Relaxed structures: V14WMo

One point defect at a time was put into V14WMo: W-on-V antisite (site 2 of 6); V vacancy (site 5 of 6). The perfect cell has 32 atoms. Its lattice was held, and the atoms relaxed.

V14WMo (Cmmm), relaxed in r2SCAN:
{"group": "Cmmm", "cell": {"a": 6.022, "b": 8.484, "c": 8.489}, "sites": [["Mo", "2d", 0, 0, 0.5], ["V", "2a", 0, 0, 0], ["V", "2b", 0, 0.5, 0], ["V", "4e", 0.25, 0.25, 0], ["V", "4f", 0.25, 0.25, 0.5], ["V", "8n", 0, 0.2515, 0.2397], ["V", "8o", 0.2489, 0, 0.246], ["W", "2c", 0, 0.5, 0.5]]}

V14WMo (Cmmm), relaxed in PBEsol:
{"group": "Cmmm", "cell": {"a": 5.978, "b": 8.402, "c": 8.437}, "sites": [["Mo", "2d", 0, 0, 0.5], ["V", "2a", 0, 0, 0], ["V", "2b", 0, 0.5, 0], ["V", "4e", 0.25, 0.25, 0], ["V", "4f", 0.25, 0.25, 0.5], ["V", "8n", 0, 0.2512, 0.2407], ["V", "8o", 0.2489, 0, 0.2454], ["W", "2c", 0, 0.5, 0.5]]}

V14WMo (Cmmm), relaxed in r2SCAN+SOC:
{"group": "Cmmm", "cell": {"a": 6.022, "b": 8.489, "c": 8.479}, "sites": [["Mo", "2d", 0, 0, 0.5], ["V", "2a", 0, 0, 0], ["V", "2b", 0, 0.5, 0], ["V", "4e", 0.25, 0.25, 0], ["V", "4f", 0.25, 0.25, 0.5], ["V", "8n", 0, 0.2516, 0.2396], ["V", "8o", 0.2488, 0, 0.2461], ["W", "2c", 0, 0.5, 0.5]]}

A neutral W-on-V antisite (site 2 of 6) in V14WMo (Cmmm), 32-atom cell, relaxed in r2SCAN:
{"group": "Immm", "cell": {"a": 6.022, "b": 8.484, "c": 16.977}, "sites": [["Mo", "4i", 0, 0, 0.2493], ["V", "2a", 0, 0, 0], ["V", "2c", 0, 0, 0.5], ["V", "2d", 0, 0.5, 0], ["V", "8k", 0.25, 0.25, 0.25], ["V", "8l", 0, 0.2477, 0.3786], ["V", "8l", 0, 0.2527, 0.1202], ["V", "8m", 0.2477, 0, 0.1236], ["V", "8m", 0.2489, 0, 0.3763], ["V", "8n", 0.2483, 0.2528, 0], ["W", "2b", 0, 0.5, 0.5], ["W", "4j", 0, 0.5, 0.2503]]}

A neutral W-on-V antisite (site 2 of 6) in V14WMo (Cmmm), 32-atom cell, relaxed in PBEsol:
{"group": "Immm", "cell": {"a": 5.978, "b": 8.402, "c": 16.873}, "sites": [["Mo", "4i", 0, 0, 0.2494], ["V", "2a", 0, 0, 0], ["V", "2c", 0, 0, 0.5], ["V", "2d", 0, 0.5, 0], ["V", "8k", 0.25, 0.25, 0.25], ["V", "8l", 0, 0.2479, 0.3781], ["V", "8l", 0, 0.2524, 0.1207], ["V", "8m", 0.2474, 0, 0.1235], ["V", "8m", 0.2489, 0, 0.3766], ["V", "8n", 0.248, 0.2531, 0], ["W", "2b", 0, 0.5, 0.5], ["W", "4j", 0, 0.5, 0.2503]]}

A neutral W-on-V antisite (site 2 of 6) in V14WMo (Cmmm), 32-atom cell, relaxed in r2SCAN+SOC:
{"group": "Immm", "cell": {"a": 6.022, "b": 8.489, "c": 16.958}, "sites": [["Mo", "4i", 0, 0, 0.2494], ["V", "2a", 0, 0, 0], ["V", "2c", 0, 0, 0.5], ["V", "2d", 0, 0.5, 0], ["V", "8k", 0.25, 0.25, 0.25], ["V", "8l", 0, 0.2477, 0.3787], ["V", "8l", 0, 0.2527, 0.1202], ["V", "8m", 0.2476, 0, 0.1237], ["V", "8m", 0.2489, 0, 0.3763], ["V", "8n", 0.2483, 0.2528, 0], ["W", "2b", 0, 0.5, 0.5], ["W", "4j", 0, 0.5, 0.2503]]}

A neutral V vacancy (site 5 of 6) in V14WMo (Cmmm), 32-atom cell, relaxed in r2SCAN:
31
Lattice="6.0223 0 0 0 -8.4841 0 -3.0112 4.242 -8.4885" pbc="T T T"
V -1.522 -2.122 -8.465
V 1.522 -2.122 -8.465
V 3.011 0.013 -8.472
V 3.011 4.23 -8.469
V -1.435 2.121 -8.375
V 1.435 2.121 -8.375
V -1.484 -4.293 -6.41
V 1.484 -4.293 -6.41
V 0 -2.138 -6.449
V 3.011 -2.113 -6.445
V -1.476 0.045 -6.412
V 1.476 0.045 -6.412
V 3.011 2.112 -6.419
Mo 3.011 -4.248 -4.257
V -1.517 -2.119 -4.276
V 1.517 -2.119 -4.276
W 3.011 0.011 -4.26
V -1.487 2.123 -4.285
V 1.487 2.123 -4.285
W 0 -4.216 -4.223
Mo 0 -0.02 -4.234
V 0 -6.352 -2.067
V 3.011 -6.377 -2.052
V 1.509 -4.23 -2.092
V 4.514 -4.23 -2.092
V 1.496 -0.011 -2.098
V 4.527 -0.011 -2.098
V 0 -2.133 -2.031
V 3.011 -2.106 -2.018
V 3.011 -8.413 -0.066
V 3.011 -4.313 -0.063

A neutral V vacancy (site 5 of 6) in V14WMo (Cmmm), 32-atom cell, relaxed in PBEsol:
31
Lattice="5.9784 0 0 0 -8.4024 0 -2.9892 4.2012 -8.4366" pbc="T T T"
V -1.506 -2.102 -8.408
V 1.506 -2.102 -8.408
V 2.989 0.009 -8.423
V -1.466 2.101 -8.365
V 1.466 2.101 -8.365
V 2.989 4.192 -8.422
V -1.489 -4.24 -6.373
V 1.489 -4.24 -6.373
V 0 -2.115 -6.398
V 2.989 -2.094 -6.391
V -1.479 0.033 -6.376
V 1.479 0.033 -6.376
V 2.989 2.093 -6.386
W 0 -4.183 -4.203
Mo 2.989 -4.208 -4.228
V -1.501 -2.099 -4.24
V 1.501 -2.099 -4.24
Mo 0 -0.011 -4.213
W 2.989 0.01 -4.23
V -1.482 2.102 -4.248
V 1.482 2.102 -4.248
V 0 -6.293 -2.056
V 1.498 -4.198 -2.074
V 4.48 -4.198 -2.074
V 1.486 -0.001 -2.078
V 4.492 -0.001 -2.078
V 2.989 -6.313 -2.046
V 0 -2.109 -2.031
V 2.989 -2.088 -2.004
V 2.989 -8.346 -0.049
V 2.989 -4.258 -0.049

A neutral V vacancy (site 5 of 6) in V14WMo (Cmmm), 32-atom cell, relaxed in r2SCAN+SOC:
31
Lattice="6.0223 0 0 0 -8.4892 0 -3.0112 4.2446 -8.4792" pbc="T T T"
V -1.522 -2.124 -8.457
V 1.522 -2.124 -8.457
V 3.011 0.012 -8.463
V 3.011 4.234 -8.46
V -1.436 2.122 -8.363
V 1.436 2.122 -8.363
V -1.485 -4.294 -6.403
V 1.485 -4.294 -6.403
V 0 -2.139 -6.442
V 3.011 -2.114 -6.439
V -1.477 0.041 -6.406
V 1.477 0.041 -6.406
V 3.011 2.113 -6.413
Mo 3.011 -4.25 -4.251
V -1.517 -2.12 -4.272
V 1.517 -2.12 -4.272
W 3.011 0.01 -4.254
V -1.488 2.124 -4.282
V 1.488 2.124 -4.282
W 0 -4.217 -4.219
Mo 0 -0.02 -4.23
V 0 -6.355 -2.065
V 3.011 -6.382 -2.05
V 1.509 -4.231 -2.089
V 4.513 -4.231 -2.089
V 1.495 -0.011 -2.095
V 4.527 -0.011 -2.095
V 0 -2.134 -2.027
V 3.011 -2.107 -2.014
V 3.011 -8.419 -0.067
V 3.011 -4.315 -0.065
